Relaxed structures: C20H16Br2

Biaxial strain was applied to C20H16Br2 in the (001) plane. Positive strain is tensile. The atoms and the rest of the lattice relaxed, so that the only stress is the imposed one.

C20H16Br2 (P-1), -1.6% biaxial strain in the (001) plane, relaxed in HSE06+D3 (VASP):
{"group": "P-1", "cell": {"a": 4.387, "b": 7.358, "c": 12.607, "alpha": 95.93, "beta": 99.27, "gamma": 96.34}, "sites": [["Br", "2i", 0.2499, 0.3374, 0.1024], ["C", "2i", 0.1306, 0.5438, 0.1928], ["C", "2i", 0.1369, 0.0057, 0.7225], ["C", "2i", 0.1935, 0.1219, 0.6465], ["C", "2i", 0.316, 0.0381, 0.8255], ["C", "2i", 0.3924, 0.6954, 0.2253], ["C", "2i", 0.4256, 0.2735, 0.6707], ["C", "2i", 0.4497, 0.8147, 0.1498], ["C", "2i", 0.4624, 0.5815, 0.6001], ["C", "2i", 0.4685, 0.3915, 0.5846], ["C", "2i", 0.494, 0.6875, 0.5171], ["H", "2i", 0.0485, 0.1006, 0.5671], ["H", "2i", 0.0504, 0.1076, 0.2975], ["H", "2i", 0.054, 0.4837, 0.2606], ["H", "2i", 0.0654, 0.4147, 0.8591], ["H", "2i", 0.2709, 0.9486, 0.8856], ["H", "2i", 0.3048, 0.7897, 0.0702], ["H", "2i", 0.4282, 0.6476, 0.6775], ["H", "2i", 0.4843, 0.8344, 0.5315]]}

C20H16Br2 (P-1), -1.6% biaxial strain in the (001) plane, relaxed in rVV10 (our DFT code):
{"group": "P-1", "cell": {"a": 4.148, "b": 7.448, "c": 12.607, "alpha": 83.48, "beta": 80.66, "gamma": 83.56}, "sites": [["Br", "2i", 0.1688, 0.6634, 0.1012], ["C", "2i", 0.0208, 0.6862, 0.4834], ["C", "2i", 0.0673, 0.5442, 0.8121], ["C", "2i", 0.118, 0.3892, 0.4141], ["C", "2i", 0.1367, 0.5782, 0.3993], ["C", "2i", 0.1693, 0.3032, 0.221], ["C", "2i", 0.2479, 0.2696, 0.3272], ["C", "2i", 0.3067, 0.1829, 0.1438], ["C", "2i", 0.4081, 0.0048, 0.7255], ["C", "2i", 0.4565, 0.1129, 0.352], ["C", "2i", 0.4811, 0.9684, 0.8307], ["H", "2i", 0.0437, 0.8319, 0.4697], ["H", "2i", 0.2144, 0.5794, 0.8696], ["H", "2i", 0.2207, 0.4804, 0.7453], ["H", "2i", 0.2398, 0.122, 0.7048], ["H", "2i", 0.241, 0.2105, 0.0628], ["H", "2i", 0.2476, 0.642, 0.3218], ["H", "2i", 0.3708, 0.0583, 0.8918], ["H", "2i", 0.4778, 0.9113, 0.567]]}

C20H16Br2 (P-1), -1.6% biaxial strain in the (001) plane, relaxed in r2SCAN+D3(BJ) (our DFT code):
{"group": "P-1", "cell": {"a": 4.183, "b": 7.383, "c": 12.621, "alpha": 94.37, "beta": 99.54, "gamma": 95.94}, "sites": [["Br", "2i", 0.2664, 0.3398, 0.1027], ["C", "2i", 0.1244, 0.5446, 0.19], ["C", "2i", 0.1354, 0.9994, 0.726], ["C", "2i", 0.1938, 0.1158, 0.6486], ["C", "2i", 0.3117, 0.0353, 0.8303], ["C", "2i", 0.3919, 0.6961, 0.2224], ["C", "2i", 0.4257, 0.2709, 0.6724], ["C", "2i", 0.4521, 0.8152, 0.1453], ["C", "2i", 0.4687, 0.3898, 0.5856], ["C", "2i", 0.4694, 0.5795, 0.6003], ["C", "2i", 0.4994, 0.3128, 0.4835], ["H", "2i", 0.041, 0.4814, 0.2568], ["H", "2i", 0.0491, 0.0923, 0.5683], ["H", "2i", 0.0523, 0.1163, 0.2939], ["H", "2i", 0.0785, 0.4165, 0.8653], ["H", "2i", 0.263, 0.9465, 0.8915], ["H", "2i", 0.3075, 0.7876, 0.065], ["H", "2i", 0.4397, 0.6439, 0.6776], ["H", "2i", 0.4953, 0.8336, 0.5301]]}

C20H16Br2 (P-1), -1.6% biaxial strain in the (001) plane, relaxed in r2SCAN+rVV10 (our DFT code):
{"group": "P-1", "cell": {"a": 4.171, "b": 7.358, "c": 12.59, "alpha": 94.41, "beta": 99.28, "gamma": 95.98}, "sites": [["Br", "2i", 0.2669, 0.3408, 0.1014], ["C", "2i", 0.1235, 0.5449, 0.19], ["C", "2i", 0.1326, 0.9982, 0.7272], ["C", "2i", 0.1913, 0.1149, 0.6493], ["C", "2i", 0.3104, 0.034, 0.8315], ["C", "2i", 0.3918, 0.6969, 0.2221], ["C", "2i", 0.4245, 0.2702, 0.6729], ["C", "2i", 0.452, 0.8162, 0.1446], ["C", "2i", 0.4678, 0.3895, 0.5858], ["C", "2i", 0.47, 0.58, 0.6007], ["C", "2i", 0.4977, 0.312, 0.4833], ["H", "2i", 0.0409, 0.4804, 0.257], ["H", "2i", 0.0453, 0.0916, 0.5691], ["H", "2i", 0.0566, 0.1178, 0.2924], ["H", "2i", 0.0807, 0.416, 0.8649], ["H", "2i", 0.2615, 0.9449, 0.8929], ["H", "2i", 0.3061, 0.7887, 0.0643], ["H", "2i", 0.4407, 0.6448, 0.6785], ["H", "2i", 0.4981, 0.8352, 0.5304]]}

C20H16Br2 (P-1), -0.8% biaxial strain in the (001) plane, relaxed in HSE06+D3 (VASP):
{"group": "P-1", "cell": {"a": 4.423, "b": 7.418, "c": 12.537, "alpha": 96.17, "beta": 99.06, "gamma": 96.35}, "sites": [["Br", "2i", 0.2482, 0.339, 0.1025], ["C", "2i", 0.1322, 0.5461, 0.193], ["C", "2i", 0.1392, 0.0077, 0.722], ["C", "2i", 0.1943, 0.124, 0.646], ["C", "2i", 0.3184, 0.0389, 0.8252], ["C", "2i", 0.3929, 0.696, 0.2253], ["C", "2i", 0.4254, 0.2739, 0.6705], ["C", "2i", 0.4487, 0.8152, 0.1498], ["C", "2i", 0.4612, 0.5801, 0.6009], ["C", "2i", 0.4678, 0.3917, 0.5845], ["C", "2i", 0.4934, 0.686, 0.5179], ["H", "2i", 0.0466, 0.1047, 0.2982], ["H", "2i", 0.0495, 0.1035, 0.5665], ["H", "2i", 0.0559, 0.4879, 0.2614], ["H", "2i", 0.0615, 0.4127, 0.8592], ["H", "2i", 0.2748, 0.9492, 0.8852], ["H", "2i", 0.3039, 0.7913, 0.0701], ["H", "2i", 0.4265, 0.6451, 0.6789], ["H", "2i", 0.4834, 0.8318, 0.5329]]}

C20H16Br2 (P-1), -0.8% biaxial strain in the (001) plane, relaxed in rVV10 (our DFT code):
{"group": "P-1", "cell": {"a": 4.182, "b": 7.509, "c": 12.55, "alpha": 94.6, "beta": 99.47, "gamma": 96.44}, "sites": [["Br", "2i", 0.2696, 0.338, 0.1012], ["C", "2i", 0.123, 0.5461, 0.1877], ["C", "2i", 0.1351, 0.9975, 0.7246], ["C", "2i", 0.1916, 0.1152, 0.6474], ["C", "2i", 0.314, 0.0322, 0.8302], ["C", "2i", 0.3912, 0.6974, 0.2208], ["C", "2i", 0.424, 0.2703, 0.6726], ["C", "2i", 0.4498, 0.8178, 0.1438], ["C", "2i", 0.4613, 0.5769, 0.6012], ["C", "2i", 0.4671, 0.3896, 0.5858], ["C", "2i", 0.494, 0.6847, 0.5172], ["H", "2i", 0.0365, 0.484, 0.2551], ["H", "2i", 0.045, 0.0923, 0.5661], ["H", "2i", 0.0526, 0.1188, 0.2964], ["H", "2i", 0.0796, 0.4194, 0.8702], ["H", "2i", 0.2668, 0.942, 0.8911], ["H", "2i", 0.3028, 0.7915, 0.0626], ["H", "2i", 0.4262, 0.6396, 0.6793], ["H", "2i", 0.4834, 0.8291, 0.5314]]}

C20H16Br2 (P-1), -0.8% biaxial strain in the (001) plane, relaxed in r2SCAN+D3(BJ) (our DFT code):
{"group": "P-1", "cell": {"a": 4.217, "b": 7.443, "c": 12.564, "alpha": 94.52, "beta": 99.4, "gamma": 95.94}, "sites": [["Br", "2i", 0.2649, 0.341, 0.1028], ["C", "2i", 0.1258, 0.5463, 0.1899], ["C", "2i", 0.138, 0.0021, 0.7256], ["C", "2i", 0.1951, 0.1182, 0.6483], ["C", "2i", 0.3145, 0.0366, 0.8302], ["C", "2i", 0.392, 0.6963, 0.2222], ["C", "2i", 0.4259, 0.2717, 0.6724], ["C", "2i", 0.451, 0.815, 0.1451], ["C", "2i", 0.4686, 0.5784, 0.6009], ["C", "2i", 0.4686, 0.3903, 0.5856], ["C", "2i", 0.5, 0.3143, 0.4829], ["H", "2i", 0.0423, 0.4848, 0.2572], ["H", "2i", 0.0482, 0.1127, 0.2944], ["H", "2i", 0.0509, 0.0956, 0.5678], ["H", "2i", 0.0748, 0.4154, 0.8658], ["H", "2i", 0.2673, 0.9477, 0.8913], ["H", "2i", 0.3066, 0.7884, 0.0646], ["H", "2i", 0.4385, 0.6419, 0.6787], ["H", "2i", 0.4941, 0.8308, 0.5311]]}

C20H16Br2 (P-1), -0.8% biaxial strain in the (001) plane, relaxed in r2SCAN+rVV10 (our DFT code):
{"group": "P-1", "cell": {"a": 4.205, "b": 7.418, "c": 12.533, "alpha": 94.73, "beta": 99.04, "gamma": 95.98}, "sites": [["Br", "2i", 0.265, 0.3417, 0.1012], ["C", "2i", 0.1248, 0.5464, 0.1901], ["C", "2i", 0.135, 0.0009, 0.7264], ["C", "2i", 0.1922, 0.1176, 0.6488], ["C", "2i", 0.3132, 0.0354, 0.8308], ["C", "2i", 0.3919, 0.6969, 0.2221], ["C", "2i", 0.4245, 0.2713, 0.6727], ["C", "2i", 0.4508, 0.8161, 0.1449], ["C", "2i", 0.4675, 0.3901, 0.5857], ["C", "2i", 0.4696, 0.5792, 0.6015], ["C", "2i", 0.4979, 0.3134, 0.4826], ["H", "2i", 0.0428, 0.4836, 0.2577], ["H", "2i", 0.0465, 0.0953, 0.5684], ["H", "2i", 0.0527, 0.1141, 0.2935], ["H", "2i", 0.0772, 0.4149, 0.8648], ["H", "2i", 0.2661, 0.9459, 0.892], ["H", "2i", 0.305, 0.7896, 0.0645], ["H", "2i", 0.4404, 0.6434, 0.6798], ["H", "2i", 0.4978, 0.8326, 0.5318]]}

C20H16Br2 (P-1), +0.8% biaxial strain in the (001) plane, relaxed in HSE06+D3 (VASP):
{"group": "P-1", "cell": {"a": 4.494, "b": 7.538, "c": 12.433, "alpha": 96.44, "beta": 98.74, "gamma": 96.36}, "sites": [["Br", "2i", 0.2442, 0.3425, 0.1026], ["C", "2i", 0.1352, 0.5498, 0.1932], ["C", "2i", 0.1458, 0.0122, 0.7212], ["C", "2i", 0.1991, 0.1277, 0.6453], ["C", "2i", 0.3237, 0.0414, 0.8246], ["C", "2i", 0.3932, 0.6964, 0.2253], ["C", "2i", 0.4267, 0.2751, 0.6701], ["C", "2i", 0.4478, 0.8147, 0.1498], ["C", "2i", 0.4615, 0.5775, 0.6023], ["C", "2i", 0.4676, 0.3921, 0.5843], ["C", "2i", 0.4939, 0.6832, 0.5195], ["H", "2i", 0.0363, 0.0989, 0.2993], ["H", "2i", 0.0537, 0.4094, 0.8595], ["H", "2i", 0.056, 0.1083, 0.5655], ["H", "2i", 0.0591, 0.4949, 0.2628], ["H", "2i", 0.2821, 0.9522, 0.8846], ["H", "2i", 0.3044, 0.7921, 0.0699], ["H", "2i", 0.4279, 0.6405, 0.6815], ["H", "2i", 0.4847, 0.8268, 0.5359]]}

C20H16Br2 (P-1), +0.8% biaxial strain in the (001) plane, relaxed in rVV10 (our DFT code):
{"group": "P-1", "cell": {"a": 4.249, "b": 7.63, "c": 12.434, "alpha": 95.02, "beta": 99.09, "gamma": 96.44}, "sites": [["Br", "2i", 0.2657, 0.3389, 0.1014], ["C", "2i", 0.1252, 0.5483, 0.1876], ["C", "2i", 0.1416, 0.0032, 0.7244], ["C", "2i", 0.1958, 0.1201, 0.6471], ["C", "2i", 0.3204, 0.0362, 0.8304], ["C", "2i", 0.3907, 0.6966, 0.2203], ["C", "2i", 0.4252, 0.2724, 0.6728], ["C", "2i", 0.4468, 0.816, 0.1432], ["C", "2i", 0.4616, 0.5751, 0.6027], ["C", "2i", 0.4674, 0.3906, 0.5858], ["C", "2i", 0.4942, 0.6819, 0.5186], ["H", "2i", 0.0391, 0.4897, 0.2562], ["H", "2i", 0.0431, 0.1113, 0.2968], ["H", "2i", 0.0502, 0.098, 0.5655], ["H", "2i", 0.0726, 0.418, 0.871], ["H", "2i", 0.2758, 0.9464, 0.8913], ["H", "2i", 0.3008, 0.7909, 0.0617], ["H", "2i", 0.4277, 0.6363, 0.682], ["H", "2i", 0.484, 0.8241, 0.534]]}

C20H16Br2 (P-1), +0.8% biaxial strain in the (001) plane, relaxed in r2SCAN+D3(BJ) (our DFT code):
{"group": "P-1", "cell": {"a": 4.285, "b": 7.563, "c": 12.451, "alpha": 95.07, "beta": 98.95, "gamma": 95.94}, "sites": [["Br", "2i", 0.2613, 0.3432, 0.1026], ["C", "2i", 0.1286, 0.5492, 0.1902], ["C", "2i", 0.1427, 0.0075, 0.7246], ["C", "2i", 0.1972, 0.1232, 0.6473], ["C", "2i", 0.3196, 0.0397, 0.8293], ["C", "2i", 0.3923, 0.6963, 0.2222], ["C", "2i", 0.4256, 0.2737, 0.6721], ["C", "2i", 0.449, 0.8144, 0.1453], ["C", "2i", 0.4659, 0.5765, 0.6023], ["C", "2i", 0.468, 0.3912, 0.5854], ["C", "2i", 0.4983, 0.6828, 0.5186], ["H", "2i", 0.0411, 0.1054, 0.2959], ["H", "2i", 0.0463, 0.4906, 0.2587], ["H", "2i", 0.0537, 0.1021, 0.5666], ["H", "2i", 0.068, 0.4132, 0.8656], ["H", "2i", 0.2755, 0.9506, 0.8901], ["H", "2i", 0.3048, 0.7896, 0.0646], ["H", "2i", 0.4347, 0.6384, 0.6812], ["H", "2i", 0.4909, 0.8257, 0.5336]]}

C20H16Br2 (P-1), +0.8% biaxial strain in the (001) plane, relaxed in r2SCAN+rVV10 (our DFT code):
{"group": "P-1", "cell": {"a": 4.273, "b": 7.538, "c": 12.41, "alpha": 95.27, "beta": 98.54, "gamma": 95.98}, "sites": [["Br", "2i", 0.2613, 0.3443, 0.1007], ["C", "2i", 0.1276, 0.5495, 0.1905], ["C", "2i", 0.1401, 0.0063, 0.7255], ["C", "2i", 0.1944, 0.1225, 0.648], ["C", "2i", 0.3188, 0.0382, 0.8301], ["C", "2i", 0.3919, 0.697, 0.2221], ["C", "2i", 0.4245, 0.2731, 0.6724], ["C", "2i", 0.4481, 0.8157, 0.145], ["C", "2i", 0.4669, 0.391, 0.5855], ["C", "2i", 0.4672, 0.5771, 0.603], ["C", "2i", 0.4997, 0.3163, 0.4809], ["H", "2i", 0.0453, 0.1068, 0.2946], ["H", "2i", 0.047, 0.4897, 0.2594], ["H", "2i", 0.0491, 0.1019, 0.5675], ["H", "2i", 0.0705, 0.4127, 0.8645], ["H", "2i", 0.275, 0.9486, 0.8911], ["H", "2i", 0.3022, 0.7911, 0.0646], ["H", "2i", 0.4369, 0.6395, 0.6825], ["H", "2i", 0.4946, 0.8274, 0.5345]]}

C20H16Br2 (P-1), +1.6% biaxial strain in the (001) plane, relaxed in HSE06+D3 (VASP):
{"group": "P-1", "cell": {"a": 4.53, "b": 7.599, "c": 12.349, "alpha": 97.03, "beta": 98.32, "gamma": 96.37}, "sites": [["Br", "2i", 0.2411, 0.3443, 0.1018], ["C", "2i", 0.1355, 0.552, 0.1941], ["C", "2i", 0.1485, 0.0138, 0.72], ["C", "2i", 0.1997, 0.1294, 0.6443], ["C", "2i", 0.3268, 0.0419, 0.8234], ["C", "2i", 0.3926, 0.6974, 0.2259], ["C", "2i", 0.4263, 0.2754, 0.6696], ["C", "2i", 0.4455, 0.8154, 0.1507], ["C", "2i", 0.4585, 0.5764, 0.6034], ["C", "2i", 0.4672, 0.3923, 0.5839], ["C", "2i", 0.4916, 0.6818, 0.521], ["H", "2i", 0.0327, 0.0962, 0.3007], ["H", "2i", 0.0523, 0.4077, 0.858], ["H", "2i", 0.0564, 0.1109, 0.5645], ["H", "2i", 0.0607, 0.4979, 0.2643], ["H", "2i", 0.2872, 0.9524, 0.883], ["H", "2i", 0.3015, 0.7939, 0.0708], ["H", "2i", 0.4229, 0.6384, 0.6834], ["H", "2i", 0.4802, 0.8241, 0.5382]]}

C20H16Br2 (P-1), +1.6% biaxial strain in the (001) plane, relaxed in rVV10 (our DFT code):
{"group": "P-1", "cell": {"a": 4.283, "b": 7.691, "c": 12.333, "alpha": 95.47, "beta": 98.55, "gamma": 96.44}, "sites": [["Br", "2i", 0.2642, 0.342, 0.1004], ["C", "2i", 0.1267, 0.5511, 0.1883], ["C", "2i", 0.1442, 0.0046, 0.7236], ["C", "2i", 0.1962, 0.1215, 0.6464], ["C", "2i", 0.3241, 0.0357, 0.8295], ["C", "2i", 0.3905, 0.6983, 0.2206], ["C", "2i", 0.4249, 0.2721, 0.6723], ["C", "2i", 0.4445, 0.8178, 0.1438], ["C", "2i", 0.457, 0.5732, 0.6038], ["C", "2i", 0.4666, 0.3904, 0.5855], ["C", "2i", 0.4902, 0.6802, 0.5199], ["H", "2i", 0.0401, 0.1086, 0.2977], ["H", "2i", 0.0419, 0.4936, 0.2577], ["H", "2i", 0.0503, 0.1008, 0.5648], ["H", "2i", 0.0698, 0.4159, 0.8699], ["H", "2i", 0.2819, 0.9453, 0.8903], ["H", "2i", 0.2974, 0.7943, 0.0623], ["H", "2i", 0.4198, 0.6328, 0.6839], ["H", "2i", 0.4766, 0.821, 0.5362]]}

C20H16Br2 (P-1), +1.6% biaxial strain in the (001) plane, relaxed in r2SCAN+D3(BJ) (our DFT code):
{"group": "P-1", "cell": {"a": 4.319, "b": 7.623, "c": 12.385, "alpha": 95.42, "beta": 98.6, "gamma": 95.95}, "sites": [["Br", "2i", 0.2591, 0.3453, 0.1019], ["C", "2i", 0.1297, 0.5509, 0.1906], ["C", "2i", 0.1458, 0.0097, 0.7238], ["C", "2i", 0.199, 0.1253, 0.6467], ["C", "2i", 0.3227, 0.0406, 0.8286], ["C", "2i", 0.392, 0.6966, 0.2225], ["C", "2i", 0.4263, 0.2744, 0.6718], ["C", "2i", 0.4474, 0.8146, 0.1457], ["C", "2i", 0.4647, 0.5753, 0.6031], ["C", "2i", 0.4678, 0.3916, 0.5852], ["C", "2i", 0.4969, 0.6813, 0.5195], ["H", "2i", 0.0367, 0.1023, 0.2969], ["H", "2i", 0.0483, 0.4936, 0.2597], ["H", "2i", 0.0559, 0.1051, 0.5659], ["H", "2i", 0.0651, 0.4118, 0.865], ["H", "2i", 0.2803, 0.9514, 0.8892], ["H", "2i", 0.3032, 0.7908, 0.065], ["H", "2i", 0.4327, 0.6361, 0.6827], ["H", "2i", 0.4884, 0.823, 0.5353]]}

C20H16Br2 (P-1), +1.6% biaxial strain in the (001) plane, relaxed in r2SCAN+rVV10 (our DFT code):
{"group": "P-1", "cell": {"a": 4.307, "b": 7.598, "c": 12.345, "alpha": 95.69, "beta": 98.15, "gamma": 95.98}, "sites": [["Br", "2i", 0.2585, 0.3459, 0.0999], ["C", "2i", 0.1287, 0.5511, 0.1911], ["C", "2i", 0.1431, 0.0086, 0.7245], ["C", "2i", 0.1961, 0.1247, 0.6473], ["C", "2i", 0.3219, 0.0393, 0.8292], ["C", "2i", 0.3917, 0.6972, 0.2224], ["C", "2i", 0.425, 0.2739, 0.6721], ["C", "2i", 0.4467, 0.8157, 0.1456], ["C", "2i", 0.4665, 0.5761, 0.6039], ["C", "2i", 0.4669, 0.3914, 0.5854], ["C", "2i", 0.4996, 0.6823, 0.5202], ["H", "2i", 0.0409, 0.1035, 0.2958], ["H", "2i", 0.0488, 0.4925, 0.2604], ["H", "2i", 0.0511, 0.105, 0.5668], ["H", "2i", 0.0678, 0.4113, 0.8635], ["H", "2i", 0.2797, 0.9496, 0.8899], ["H", "2i", 0.3009, 0.7921, 0.0651], ["H", "2i", 0.4361, 0.6377, 0.6843], ["H", "2i", 0.4934, 0.8249, 0.5364]]}

C20H16Br2 (P-1), +1.6% biaxial strain in the (001) plane, other dimensions held, relaxed in HSE06+D3 (VASP):
{"group": "P-1", "cell": {"a": 4.53, "b": 7.599, "c": 12.478, "alpha": 96.82, "beta": 98.85, "gamma": 96.36}, "sites": [["Br", "2i", 0.2409, 0.3406, 0.1032], ["C", "2i", 0.1343, 0.5473, 0.1943], ["C", "2i", 0.1502, 0.0172, 0.7201], ["C", "2i", 0.2012, 0.1319, 0.6447], ["C", "2i", 0.3287, 0.0465, 0.823], ["C", "2i", 0.3914, 0.6931, 0.2262], ["C", "2i", 0.4277, 0.2783, 0.6696], ["C", "2i", 0.4439, 0.8104, 0.1513], ["C", "2i", 0.4636, 0.5781, 0.6022], ["C", "2i", 0.4683, 0.3938, 0.5841], ["C", "2i", 0.4954, 0.6821, 0.5197], ["H", "2i", 0.0305, 0.0933, 0.3006], ["H", "2i", 0.0545, 0.4124, 0.8577], ["H", "2i", 0.0577, 0.1125, 0.5652], ["H", "2i", 0.06, 0.4929, 0.2636], ["H", "2i", 0.2891, 0.9577, 0.8825], ["H", "2i", 0.3003, 0.7878, 0.0717], ["H", "2i", 0.4317, 0.6414, 0.6813], ["H", "2i", 0.487, 0.8247, 0.536]]}

C20H16Br2 (P-1), +1.6% biaxial strain in the (001) plane, other dimensions held, relaxed in rVV10 (our DFT code):
{"group": "P-1", "cell": {"a": 4.284, "b": 7.691, "c": 12.487, "alpha": 95.02, "beta": 99.29, "gamma": 96.44}, "sites": [["Br", "2i", 0.264, 0.3407, 0.1024], ["C", "2i", 0.1257, 0.5484, 0.1886], ["C", "2i", 0.1464, 0.0064, 0.723], ["C", "2i", 0.1989, 0.1228, 0.6462], ["C", "2i", 0.3251, 0.0384, 0.8285], ["C", "2i", 0.3895, 0.6957, 0.2214], ["C", "2i", 0.427, 0.2739, 0.672], ["C", "2i", 0.4442, 0.8147, 0.1449], ["C", "2i", 0.46, 0.5741, 0.6021], ["C", "2i", 0.4682, 0.3913, 0.5854], ["C", "2i", 0.4917, 0.6802, 0.5184], ["H", "2i", 0.037, 0.1073, 0.2984], ["H", "2i", 0.0413, 0.4898, 0.2569], ["H", "2i", 0.0538, 0.1012, 0.5648], ["H", "2i", 0.0717, 0.4183, 0.8695], ["H", "2i", 0.2827, 0.9485, 0.8889], ["H", "2i", 0.2984, 0.7902, 0.0636], ["H", "2i", 0.4246, 0.6344, 0.6809], ["H", "2i", 0.4793, 0.8211, 0.5335]]}

C20H16Br2 (P-1), +1.6% biaxial strain in the (001) plane, other dimensions held, relaxed in r2SCAN+D3(BJ) (our DFT code):
{"group": "P-1", "cell": {"a": 4.319, "b": 7.623, "c": 12.504, "alpha": 95.13, "beta": 99.01, "gamma": 95.95}, "sites": [["Br", "2i", 0.2576, 0.3449, 0.1032], ["C", "2i", 0.1285, 0.5489, 0.1916], ["C", "2i", 0.1474, 0.0114, 0.7235], ["C", "2i", 0.2003, 0.1265, 0.6468], ["C", "2i", 0.3248, 0.0427, 0.8277], ["C", "2i", 0.3906, 0.6948, 0.2234], ["C", "2i", 0.4277, 0.2757, 0.6714], ["C", "2i", 0.4455, 0.8125, 0.147], ["C", "2i", 0.4687, 0.3922, 0.5851], ["C", "2i", 0.4688, 0.5761, 0.6021], ["C", "2i", 0.5, 0.3185, 0.4813], ["H", "2i", 0.0353, 0.1006, 0.2969], ["H", "2i", 0.0487, 0.4903, 0.2598], ["H", "2i", 0.0567, 0.1059, 0.5665], ["H", "2i", 0.0679, 0.4134, 0.8633], ["H", "2i", 0.2827, 0.9537, 0.888], ["H", "2i", 0.3012, 0.7882, 0.0668], ["H", "2i", 0.4397, 0.6376, 0.6809], ["H", "2i", 0.4942, 0.8233, 0.5339]]}

C20H16Br2 (P-1), +1.6% biaxial strain in the (001) plane, other dimensions held, relaxed in r2SCAN+rVV10 (our DFT code):
{"group": "P-1", "cell": {"a": 4.307, "b": 7.598, "c": 12.461, "alpha": 95.2, "beta": 98.62, "gamma": 95.98}, "sites": [["Br", "2i", 0.2586, 0.3462, 0.1017], ["C", "2i", 0.1277, 0.55, 0.1915], ["C", "2i", 0.145, 0.0095, 0.7246], ["C", "2i", 0.1982, 0.1252, 0.6476], ["C", "2i", 0.3234, 0.0404, 0.8287], ["C", "2i", 0.3905, 0.6962, 0.223], ["C", "2i", 0.4269, 0.2746, 0.6719], ["C", "2i", 0.4456, 0.8145, 0.1464], ["C", "2i", 0.4683, 0.3917, 0.5853], ["C", "2i", 0.4701, 0.5764, 0.6028], ["C", "2i", 0.4983, 0.3177, 0.4809], ["H", "2i", 0.0389, 0.1027, 0.2955], ["H", "2i", 0.0478, 0.4905, 0.26], ["H", "2i", 0.0534, 0.1051, 0.5674], ["H", "2i", 0.0693, 0.412, 0.8631], ["H", "2i", 0.281, 0.9509, 0.8893], ["H", "2i", 0.3004, 0.7905, 0.0662], ["H", "2i", 0.4421, 0.6383, 0.6822], ["H", "2i", 0.4972, 0.8249, 0.5347]]}
